Relaxed structures: HfZr2NbTe8

One point defect at a time was put into HfZr2NbTe8: Te-on-Zr antisite; Te vacancy (site 2 of 4). The perfect cell has 24 atoms. Its lattice was held, and the atoms relaxed.

HfZr2NbTe8 (P-1), relaxed in r2SCAN+D3(BJ) (our DFT code):
{"group": "P-1", "cell": {"a": 3.892, "b": 6.745, "c": 14.06, "alpha": 103.87, "beta": 97.96, "gamma": 90.0}, "sites": [["Hf", "1e", 0.5, 0.5, 0], ["Nb", "1a", 0, 0, 0], ["Te", "2i", 0.0653, 0.7366, 0.1307], ["Te", "2i", 0.1827, 0.5155, 0.3657], ["Te", "2i", 0.3167, 0.9828, 0.6336], ["Te", "2i", 0.4353, 0.7733, 0.8706], ["Zr", "2i", 0.2501, 0.2504, 0.5005]]}

HfZr2NbTe8 (P-1), relaxed in rVV10 (our DFT code):
{"group": "P-1", "cell": {"a": 3.935, "b": 6.824, "c": 14.116, "alpha": 103.97, "beta": 98.01, "gamma": 90.0}, "sites": [["Hf", "1e", 0.5, 0.5, 0], ["Nb", "1a", 0, 0, 0], ["Te", "2i", 0.0662, 0.7374, 0.1325], ["Te", "2i", 0.182, 0.5144, 0.3638], ["Te", "2i", 0.3177, 0.9836, 0.6353], ["Te", "2i", 0.4344, 0.7722, 0.8687], ["Zr", "2i", 0.2504, 0.2505, 0.5006]]}

HfZr2NbTe8 (started in P-1), relaxed in optB88-vdW (CP2K):
{"group": "C2/m", "cell": {"a": 28.348, "b": 3.936, "c": 6.827, "beta": 103.92}, "sites": [["Hf", "2d", 0, 0.5, 0.5], ["Nb", "2a", 0, 0, 0], ["Te", "4i", 0.0643, 0.5, 0.2275], ["Te", "4i", 0.0648, 0, 0.7349], ["Te", "4i", 0.1834, 0, 0.5161], ["Te", "4i", 0.1836, 0.5, 0.0174], ["Zr", "4i", 0.2498, 0.5, 0.7497]]}

A neutral Te-on-Zr antisite in HfZr2NbTe8 (P-1), 24-atom cell, relaxed in r2SCAN+D3(BJ) (our DFT code):
24
Lattice="0 7.7844 0 1.6291 3.8922 -6.5457 -13.9251 -1.9461 0.0077" pbc="T T T"
Te -7.221 3.894 -6.38
Te -7.228 7.785 -6.399
Te -10.871 3.893 -5.057
Te -10.863 7.784 -5.057
Zr -5.721 1.962 -4.902
Zr -5.72 5.82 -4.903
Te -0.628 3.892 -4.823
Te -0.618 7.785 -4.814
Te -4.17 3.893 -3.438
Hf 0.814 1.946 -3.271
Hf 0.814 5.839 -3.27
Te -4.261 7.786 -3.33
Te -8.084 1.865 -3.199
Te -8.082 5.917 -3.197
Te -11.684 1.945 -1.717
Te -6.574 3.89 -1.675
Te -11.681 5.84 -1.717
Zr -6.55 7.784 -1.66
Te -1.432 1.944 -1.485
Te -1.428 5.841 -1.48
Te -5.064 1.927 -0.072
Te -5.067 5.855 -0.074
Nb -0.001 0.007 -0.002
Nb -0.009 3.886 -0.002

A neutral Te-on-Zr antisite in HfZr2NbTe8 (P-1), 24-atom cell, relaxed in rVV10 (our DFT code):
24
Lattice="0 7.8703 0 1.6473 3.9351 -6.6217 -13.9787 -1.9676 0.0332" pbc="T T T"
Te -7.262 3.935 -6.438
Te -7.272 7.87 -6.449
Te -10.877 3.936 -5.086
Te -10.87 7.87 -5.087
Zr -5.732 1.99 -4.942
Te -0.642 3.935 -4.881
Zr -5.732 5.88 -4.943
Te -0.634 7.871 -4.87
Te -4.134 3.936 -3.48
Hf -13.152 -0.001 -3.274
Hf -13.151 3.936 -3.271
Te -4.249 7.87 -3.347
Te -8.148 1.862 -3.239
Te -8.146 6.007 -3.238
Te -11.7 1.966 -1.707
Te -6.609 3.934 -1.703
Te -11.695 5.905 -1.708
Zr -6.572 7.87 -1.667
Te -1.459 1.964 -1.506
Te -1.453 5.907 -1.5
Te -5.063 1.944 -0.051
Te -5.064 5.925 -0.052
Nb -13.976 -1.957 0.031
Nb -0.01 3.925 -0.002

A neutral Te-on-Zr antisite in HfZr2NbTe8 (P-1), 24-atom cell, relaxed in optB88-vdW (CP2K):
24
Lattice="0 7.8718 0 1.6485 3.9359 -6.6254 -14.1739 -1.968 -0.0128" pbc="T T T"
Te -7.348 3.938 -6.466
Te -7.375 7.873 -6.466
Te -11.082 3.937 -5.132
Te -11.08 7.872 -5.134
Zr -5.831 1.986 -4.968
Zr -5.83 5.88 -4.971
Te -0.627 3.937 -4.873
Te -0.624 7.874 -4.865
Te -4.236 3.938 -3.511
Te -4.358 7.874 -3.378
Hf -13.347 -0.001 -3.324
Te -8.24 1.86 -3.264
Hf -13.348 3.939 -3.322
Te -8.235 6.007 -3.259
Te -11.906 1.968 -1.767
Te -11.9 5.906 -1.767
Te -6.697 3.931 -1.712
Zr -6.67 7.872 -1.692
Te -1.451 1.966 -1.512
Te -1.445 5.908 -1.508
Te -5.156 1.929 -0.062
Te -5.161 5.938 -0.067
Nb 0.001 0.012 -0.007
Nb -0.009 3.926 -0.004

A neutral Te vacancy (site 2 of 4) in HfZr2NbTe8 (P-1), 24-atom cell, relaxed in r2SCAN+D3(BJ) (our DFT code):
23
Lattice="0 7.7844 0 1.6291 3.8922 -6.5457 -13.9251 -1.9461 0.0077" pbc="T T T"
Te -7.246 3.89 -6.422
Te -7.215 7.768 -6.439
Nb -12.254 9.37 -6.438
Nb 1.379 8.039 -6.112
Te -10.957 3.933 -5.176
Te -10.63 7.772 -4.956
Zr -5.757 1.948 -4.912
Zr -5.733 5.835 -4.896
Te -1.048 7.791 -4.888
Te -0.491 3.938 -4.755
Hf 0.798 9.455 -3.583
Hf 0.768 6.198 -3.51
Te -4.245 3.87 -3.377
Te -4.286 7.781 -3.351
Te -8.059 1.964 -3.156
Te -8.048 5.81 -3.165
Te -11.667 5.829 -1.709
Zr -6.614 7.777 -1.651
Zr -6.54 3.879 -1.626
Te -1.342 5.766 -1.55
Te -0.992 2.056 -1.392
Te -5.077 1.916 -0.12
Te -5.091 5.859 -0.113

A neutral Te vacancy (site 2 of 4) in HfZr2NbTe8 (P-1), 24-atom cell, relaxed in rVV10 (our DFT code):
23
Lattice="0 7.8703 0 1.6473 3.9351 -6.6217 -13.9787 -1.9676 0.0332" pbc="T T T"
Te -7.291 3.937 -6.485
Te -7.254 7.849 -6.505
Nb -12.281 9.445 -6.492
Nb 1.393 8.122 -6.18
Te -10.948 3.974 -5.211
Zr -5.778 1.971 -4.958
Te -10.632 7.846 -4.986
Zr -5.745 5.901 -4.937
Te -1.071 7.887 -4.944
Te -0.494 3.988 -4.816
Hf 0.793 6.285 -3.563
Hf 0.811 9.56 -3.618
Te -4.231 3.909 -3.4
Te -4.282 7.869 -3.368
Te -8.115 1.992 -3.179
Te -8.097 5.868 -3.191
Te -11.673 5.897 -1.69
Zr -6.651 7.864 -1.66
Zr -6.558 3.92 -1.631
Te -1.375 5.831 -1.575
Te -1.009 2.082 -1.408
Te -5.073 1.932 -0.108
Te -5.095 5.933 -0.101

A neutral Te vacancy (site 2 of 4) in HfZr2NbTe8 (P-1), 24-atom cell, relaxed in optB88-vdW (CP2K):
23
Lattice="0 7.8718 0 1.6485 3.9359 -6.6254 -14.1739 -1.968 -0.0128" pbc="T T T"
Te -7.373 3.94 -6.514
Te -7.341 7.858 -6.528
Nb -12.489 9.462 -6.539
Nb 1.397 8.124 -6.176
Te -11.146 3.974 -5.243
Zr -5.868 1.969 -4.981
Zr -5.842 5.902 -4.969
Te -10.84 7.865 -5.018
Te -1.072 7.879 -4.936
Te -0.502 3.978 -4.816
Hf 0.783 6.266 -3.579
Hf 0.801 9.556 -3.636
Te -4.338 3.918 -3.427
Te -4.382 7.874 -3.403
Te -8.193 1.989 -3.205
Te -8.18 5.876 -3.212
Te -11.902 5.884 -1.757
Zr -6.656 3.929 -1.657
Zr -6.735 7.868 -1.68
Te -1.362 5.833 -1.572
Te -1.007 2.074 -1.414
Te -5.18 1.938 -0.131
Te -5.196 5.929 -0.126
